Relaxed structures: Ge2Si3O10

In Ge2Si3O10, one Ge atom in 4 was replaced by Al or In. All runs used one cell of 30 atoms, in which the atoms and the lattice relaxed.

Al substituting for Ge in Ge2Si3O10 (C2), 1 in 4, spin-polarized, relaxed in PBE (VASP):
30
Lattice="0.1853 -5.2513 6.1327 0.0817 5.2139 6.103 -10.5496 0.1048 -0.2261" pbc="T T T"
Si -1.097 -1.149 2.36
Ge -9.476 1.074 2.53
O -5.185 -0.144 2.746
O -2.643 -0.915 2.769
O -7.939 0.587 3.146
O -9.933 2.65 3.165
O -0.141 -0.193 3.288
Al -6.28 1.066 3.395
O -4.541 -2.631 3.506
Si -4.083 -1.058 3.5
O -0.569 -3.993 5.143
O -3.939 -0.596 5.076
O -5.925 1.191 5.123
Si -10.246 -4.925 5.849
Si -4.959 0.264 6.032
O -9.314 -4.075 6.891
O -5.896 -0.791 6.88
O -0.804 4.457 6.891
O -4.073 1.158 7.093
Si -6.226 -1.09 8.457
O -0.621 2.492 8.645
O -7.813 -0.83 8.715
O -5.882 -2.624 8.789
O 0.187 -0.204 8.841
Ge -4.081 1.05 8.86
Si -9.273 -1.047 9.397
O -5.337 -0.066 9.386
O -2.536 0.417 9.42
Ge -0.885 1.016 9.536
O -9.217 -0.617 10.974

In substituting for Ge in Ge2Si3O10 (C2), 1 in 4, spin-polarized, relaxed in PBE (VASP):
30
Lattice="0.3703 -5.3446 6.1234 -0.0085 5.1994 6.0074 -10.6548 0.3864 -0.3041" pbc="T T T"
Si -1.125 -1.16 2.42
O -2.73 -1.034 2.562
O -5.324 -0.463 2.568
Ge -9.745 1.457 2.564
O -10.21 3.101 2.964
In -6.356 1.173 3.171
O -0.43 0.014 3.337
Si -4.132 -1.193 3.376
O -8.365 0.908 3.469
O -4.435 -2.795 3.567
O -3.933 -0.56 4.892
O -5.482 1.63 4.996
O -0.419 -4.152 5.329
Si -10.091 -4.79 5.86
Si -4.774 0.457 5.864
O -5.981 -0.416 6.585
O -9.175 -3.951 6.924
O -0.715 4.267 6.864
O -3.791 1.068 7.028
O -6.11 -2.572 8.037
Si -6.283 -0.966 8.106
O -7.806 -0.573 8.513
O -10.32 0.301 8.51
Ge -3.96 0.914 8.788
O -0.618 2.569 8.898
O -5.218 -0.265 9.146
Si -9.26 -0.73 9.223
O -2.439 0.322 9.446
Ge -0.816 0.991 9.614
O -9.12 -0.356 10.81
